Relaxed structures: NbW6Al

Biaxial strain was applied to NbW6Al in the (001) plane. Positive strain is tensile. The atoms and the rest of the lattice relaxed, so that the only stress is the imposed one.

NbW6Al (P4/mmm), +0.8% biaxial strain in the (001) plane, relaxed in r2SCAN (VASP):
{"group": "P4/mmm", "cell": {"a": 4.522, "c": 6.32}, "sites": [["Al", "1d", 0.5, 0.5, 0.5], ["Nb", "1a", 0, 0, 0], ["W", "1b", 0, 0, 0.5], ["W", "1c", 0.5, 0.5, 0], ["W", "4i", 0, 0.5, 0.2477]]}

NbW6Al (P4/mmm), +0.8% biaxial strain in the (001) plane, relaxed in PBEsol (VASP):
{"group": "P4/mmm", "cell": {"a": 4.495, "c": 6.29}, "sites": [["Al", "1d", 0.5, 0.5, 0.5], ["Nb", "1a", 0, 0, 0], ["W", "1b", 0, 0, 0.5], ["W", "1c", 0.5, 0.5, 0], ["W", "4i", 0, 0.5, 0.2473]]}

NbW6Al (P4/mmm), +1.6% biaxial strain in the (001) plane, relaxed in r2SCAN (VASP):
{"group": "P4/mmm", "cell": {"a": 4.558, "c": 6.267}, "sites": [["Al", "1d", 0.5, 0.5, 0.5], ["Nb", "1a", 0, 0, 0], ["W", "1b", 0, 0, 0.5], ["W", "1c", 0.5, 0.5, 0], ["W", "4i", 0, 0.5, 0.248]]}

NbW6Al (P4/mmm), +1.6% biaxial strain in the (001) plane, relaxed in PBEsol (VASP):
{"group": "P4/mmm", "cell": {"a": 4.53, "c": 6.237}, "sites": [["Al", "1d", 0.5, 0.5, 0.5], ["Nb", "1a", 0, 0, 0], ["W", "1b", 0, 0, 0.5], ["W", "1c", 0.5, 0.5, 0], ["W", "4i", 0, 0.5, 0.2476]]}

NbW6Al (P4/mmm), +2.4% biaxial strain in the (001) plane, relaxed in r2SCAN (VASP):
{"group": "P4/mmm", "cell": {"a": 4.594, "c": 6.214}, "sites": [["Al", "1d", 0.5, 0.5, 0.5], ["Nb", "1a", 0, 0, 0], ["W", "1b", 0, 0, 0.5], ["W", "1c", 0.5, 0.5, 0], ["W", "4i", 0, 0.5, 0.2486]]}

NbW6Al (P4/mmm), +2.4% biaxial strain in the (001) plane, relaxed in PBEsol (VASP):
{"group": "P4/mmm", "cell": {"a": 4.566, "c": 6.186}, "sites": [["Al", "1d", 0.5, 0.5, 0.5], ["Nb", "1a", 0, 0, 0], ["W", "1b", 0, 0, 0.5], ["W", "1c", 0.5, 0.5, 0], ["W", "4i", 0, 0.5, 0.248]]}

NbW6Al (P4/mmm), +2.4% biaxial strain in the (001) plane, other dimensions held, relaxed in r2SCAN (VASP):
{"group": "P4/mmm", "cell": {"a": 4.594, "c": 6.373}, "sites": [["Al", "1d", 0.5, 0.5, 0.5], ["Nb", "1a", 0, 0, 0], ["W", "1b", 0, 0, 0.5], ["W", "1c", 0.5, 0.5, 0], ["W", "4i", 0, 0.5, 0.247]]}

NbW6Al (P4/mmm), +2.4% biaxial strain in the (001) plane, other dimensions held, relaxed in PBEsol (VASP):
{"group": "P4/mmm", "cell": {"a": 4.566, "c": 6.347}, "sites": [["Al", "1d", 0.5, 0.5, 0.5], ["Nb", "1a", 0, 0, 0], ["W", "1b", 0, 0, 0.5], ["W", "1c", 0.5, 0.5, 0], ["W", "4i", 0, 0.5, 0.2465]]}
